HfZr5Si3 (Amm2)

This crystal was built from Hf2Si (I4/mcm) by relaxing it anew from a structure of space group P-62m, then replacing 83.3% of the Hf by Zr in an ordered pattern.

Our DFT code relaxed the cell in r2SCAN, with our DFT code's soft PAW datasets, plane waves to 500 eV, Gaussian smearing of 0.1 eV. A copy was also relaxed with PBEsol (our DFT code), the machine-learned potential PET-MAD-S 1.6 and TM (VASP).

Computing times, on virtual CPUs of a shared AMD EPYC server
Method | k-points | One run
r2SCAN (our DFT code) | 5×5×8 | 87 s on 1 CPU
PBEsol (our DFT code) | 5×5×8 | 52 s on 1 CPU
TM (VASP) | 5×5×8 | not given
PET-MAD-S 1.6 | n/a | under 1 s on 1 CPU
One run is the wall time to compute the 9-atom cell from scratch, at fixed geometry with those k-points, plus any analysis of its bands, orbitals and charges, which differs between methods.

TM is Tao and Mo's meta-GGA, which comes from an expansion of the density matrix. The density of states is a broadened average over interpolated bands, and can be 20% or more from the value at the Fermi level itself.

{"space_group": "Amm2 (No. 38)", "abc_angstrom": [3.775, 12.743, 7.356], "angles": [90, 90, 90], "sites": [["Si", "2a", 0, 0, 0.9983], ["Si", "4e", 0.5, 0.3345, 0.001], ["Zr", "2a", 0, 0, 0.4055], ["Zr", "4d", 0, 0.2978, 0.2979], ["Hf", "2b", 0.5, 0, 0.7442], ["Zr", "4e", 0.5, 0.128, 0.1271]]}

Property | r2SCAN | PBEsol | PET-MAD-S 1.6 | TM
Formation energy (eV/atom) | −0.783 | −0.785 | −0.770 | −0.842
Volume per atom (Å³) | 19.66 | 19.12 | 19.71 | 19.33
Bulk modulus (GPa) | 133 | 136 | 115 | n/a
Density of states within 0.4 eV of E_F (states/eV per atom) | 0.65 | 0.75 | n/a | 0.71
Shear modulus (GPa) | 80 | 76 | 62 | n/a
Debye temperature from elasticity (K) | 423 | 410 | 371 | n/a

It has no band gap in r2SCAN, and the states at the Fermi level are mainly Zr d.

At 0 K, PBEsol finds no imaginary vibration at the zone centre. Its r2SCAN energy of mixing from Hf2Si and Zr2Si in the P-62m structure is −13 meV/atom.